Computed properties of Ni6InAs (P4/mmm)

The starting structure is that of Fe3Ge (Pm-3m), with Fe replaced by Ni and Ge replaced by equal parts of In and As in one ordered arrangement.

Method
We optimised the atoms and lattice with plane-wave PBEsol in GPAW, keeping the symmetry. For comparison we relaxed it with the machine-learned potential MACE-MPA-0 and PBE (VASP).

Computing times, on virtual CPUs of a shared server
Method | k-points | One run
PBEsol (GPAW) | 10×10×5 | 3 min on 4 CPUs
PBE (VASP) | 10×10×5 | not given
rSCAN (VASP) | 10×10×5 | not given
MACE-MPA-0 | n/a | under 1 s on 1 CPU
One run is the wall time to compute the 8-atom cell from scratch, at fixed geometry with those k-points, plus any analysis of its bands, orbitals and charges, which differs between methods.

The density of states is a broadened average over interpolated bands, and can be 20% or more from the value at the Fermi level itself. The orbitals' densities at the program's own Fermi level add up to more than the PBEsol density of states. Two such values in three are over 10% too low, and some by half. The properties listed below are for a state with no moment on Ni.

Properties
Property | PBEsol | MACE-MPA-0 | PBE
Formation energy (eV/atom) | −0.173 | −0.127 | −0.138
Volume per atom (Å³) | 11.75 | 12.30 | 12.31
Bulk modulus (GPa) | n/a | 174 | n/a
Density of states at E_F (states/eV per atom) | 0.59 | n/a | 0.63
Highest phonon at Γ (cm⁻¹) | n/a | 241 | n/a

It has no band gap in PBEsol, and the states at the Fermi level are mainly Ni d.

Stability
At 0 K, local-orbital PBE in the program SIESTA finds no imaginary vibration at the zone centre.

Structure
The crystal is tetragonal (P4/mmm). Its primitive cell in extended XYZ format, in Å:
8
Lattice="0 0 3.6134 -3.6134 0 0 0 -7.1995 0" pbc="T T T"
Ni -1.807 0 1.807
Ni 0 -1.69 1.807
Ni -1.807 -1.69 0
Ni -1.807 -3.6 1.807
Ni 0 -5.509 1.807
Ni -1.807 -5.509 0
As 0 0 0
In 0 -3.6 0